Relaxed structures: Fe2Co3Ni3

The amount of Li in Fe2Co3Ni3 was varied, by putting it in place of one Ni atom (next to 4 Co, 4 Fe and 4 Ni) in cells of 32 and 16 atoms. In each cell the atoms and the lattice relaxed.

Fe2Co3Ni3 (P-4m2), spin-polarized, relaxed in r2SCAN (GPAW):
{"group": "P-4m2", "cell": {"a": 3.564, "c": 6.904}, "sites": [["Co", "1b", 0.5, 0.5, 0], ["Co", "2g", 0, 0.5, 0.2495], ["Fe", "1a", 0, 0, 0], ["Fe", "1d", 0, 0, 0.5], ["Ni", "1c", 0.5, 0.5, 0.5], ["Ni", "2g", 0, 0.5, 0.7472]]}

Li substituting for Ni (next to 4 Co, 4 Fe and 4 Ni) in Fe2Co3Ni3 (P-4m2), 8.33% Li, spin-polarized, relaxed in PBEsol (VASP):
{"group": "I-4m2", "cell": {"a": 7.034, "c": 13.685}, "sites": [["Co", "2a", 0, 0, 0], ["Co", "2b", 0, 0, 0.5], ["Co", "4f", 0, 0.5, 0.0033], ["Co", "8i", 0, 0.2462, 0.3765], ["Co", "8i", 0, 0.2498, 0.876], ["Fe", "8g", 0.249, 0.249, 0], ["Fe", "8h", 0.2478, 0.2522, 0.75], ["Li", "2c", 0, 0.5, 0.25], ["Ni", "2d", 0, 0.5, 0.75], ["Ni", "4e", 0, 0, 0.2506], ["Ni", "8i", 0, 0.2492, 0.1265], ["Ni", "8i", 0, 0.2521, 0.6251]]}

Li substituting for Ni (next to 4 Co, 4 Fe and 4 Ni) in Fe2Co3Ni3 (P-4m2), 16.7% Li, spin-polarized, relaxed in PBEsol (VASP):
{"group": "I-42m", "cell": {"a": 4.974, "c": 13.67}, "sites": [["Co", "4e", 0, 0, 0.2478], ["Co", "8i", 0.2462, 0.2462, 0.6265], ["Fe", "4c", 0, 0.5, 0], ["Fe", "4d", 0, 0.5, 0.25], ["Li", "2a", 0, 0, 0], ["Ni", "2b", 0, 0, 0.5], ["Ni", "8i", 0.2497, 0.2497, 0.3758]]}

Li substituting for Ni (next to 4 Co, 4 Fe and 4 Ni) in Fe2Co3Ni3 (P-4m2), 16.7% Li, spin-polarized, relaxed in r2SCAN (GPAW):
{"group": "I-42m", "cell": {"a": 5.128, "c": 13.417}, "sites": [["Co", "4e", 0, 0, 0.2483], ["Co", "8i", 0.245, 0.245, 0.6268], ["Fe", "4c", 0, 0.5, 0], ["Fe", "4d", 0, 0.5, 0.25], ["Li", "2a", 0, 0, 0], ["Ni", "2b", 0, 0, 0.5], ["Ni", "8i", 0.2495, 0.2495, 0.8767]]}
